Orthorhombic NbMoO4 from first principles

This crystal was derived from NbWO4 (Pmn21; itself made from NbO2 by substitution) by replacing W by Mo.

VASP relaxed the cell in r2SCAN, with PBE PAW potentials (O, Nb_sv, Mo_sv), a 520 eV cutoff, Gaussian smearing of 0.1 eV. A copy was also relaxed with the machine-learned potential PET-MAD-S 1.6 and PBE (VASP).

Computing times, on virtual CPUs of a shared server
Method | k-points | One run
r2SCAN (VASP) | 12×3×7 | not given
r2SCAN (GPAW) | 12×3×7 | 4.7 min on 8 CPUs
PBE (VASP) | 12×3×7 | not given
r2SCAN+rVV10 (VASP) | 12×3×7 | not given
PET-MAD-S 1.6 | n/a | under 1 s on 1 CPU
One run is the wall time to compute the 12-atom cell from scratch, at fixed geometry with those k-points, plus any analysis of its bands, orbitals and charges, which differs between methods.

The density of states is a broadened average over interpolated bands, and can be 20% or more from the value at the Fermi level itself.

The crystal is orthorhombic, Pmn21 (No. 31), with a = 2.817 Å, b = 9.853 Å, c = 4.926 Å. Its sites are O 2a (0, 0.234, 0.284), 2a (0, 0.731, 0.286), 2a (0, 0.018, 0.710), 2a (0, 0.517, 0.719); Nb 2a (0, 0.872, 0.002); Mo 2a (0, 0.378, 0.998).

Property | Method and value
Formation energy (eV/atom) | r2SCAN gives −2.422, PBE gives −2.214
Volume per atom (Å³) | r2SCAN gives 11.40, PET-MAD-S 1.6 gives 11.39, PBE gives 11.59
Bulk modulus (GPa) | PET-MAD-S 1.6 gives 223
Density of states within 0.4 eV of E_F (states/eV per atom) | r2SCAN gives 0.40, PBE gives 0.46

It has no band gap in r2SCAN, and the states at the Fermi level are mainly Mo d and Nb d.

At 0 K, PET-MAD-S 1.6 finds it unstable, with imaginary vibration in a supercell of 48 atoms (down to 403i cm⁻¹).